Computed properties of ZrTa4Al2C3 (R3m)

This crystal was derived from ZrTi4Al2C3 (R3m; itself made from Ti5Al2C3 by substitution) by replacing Ti by Ta.

Method
VASP relaxed the cell in PBEsol, with PBE PAW potentials (C, Al, Zr_sv, Ta_pv), a 520 eV cutoff, Gaussian smearing of 0.1 eV. A copy was also relaxed with the machine-learned potential PET-OMat-S.

Computing times, on virtual CPUs of a shared server
Method | k-points | One run
PBEsol (VASP) | 11×11×11 | 2.6 min on 8 CPUs
TPSS (VASP) | 11×11×11 | 18 min on 8 CPUs
PET-OMat-S | n/a | under 1 s on 1 CPU
One run is the wall time to compute the 10-atom cell from scratch, at fixed geometry with those k-points, plus any analysis of its bands, orbitals and charges, which differs between methods.

The density of states is a broadened average over interpolated bands, and can be 20% or more from the value at the Fermi level itself. The formation energy's elemental references include diamond-cubic C.

Structure
data_ZrTa4Al2C3
_symmetry_space_group_name_H-M 'R3m'
_symmetry_Int_Tables_number 160
_cell_length_a 3.128
_cell_length_b 3.128
_cell_length_c 49.542
_cell_angle_alpha 90
_cell_angle_beta 90
_cell_angle_gamma 120
loop_
_atom_site_label
_atom_site_fract_x
_atom_site_fract_y
_atom_site_fract_z
C1 0 0 0.8613
C2 0 0 0.1423
C3 0 0 0.9988
Al1 0 0 0.5963
Al2 0 0 0.4015
Ta1 0 0 0.5015
Ta2 0 0 0.69
Ta3 0 0 0.3074
Ta4 0 0 0.2184
Zr1 0 0 0.7825

Properties
Property | PBEsol | PET-OMat-S
Formation energy (eV/atom) | −0.635 | −0.618
Volume per atom (Å³) | 13.99 | 14.38
Bulk modulus (GPa) | n/a | 181
Density of states at E_F (states/eV per atom) | 0.35 | n/a

It has no band gap in PBEsol, and the states at the Fermi level are mainly Ta d and Zr d.

Stability
At 0 K, PET-OMat-S finds no imaginary vibration in a supercell of 40 atoms.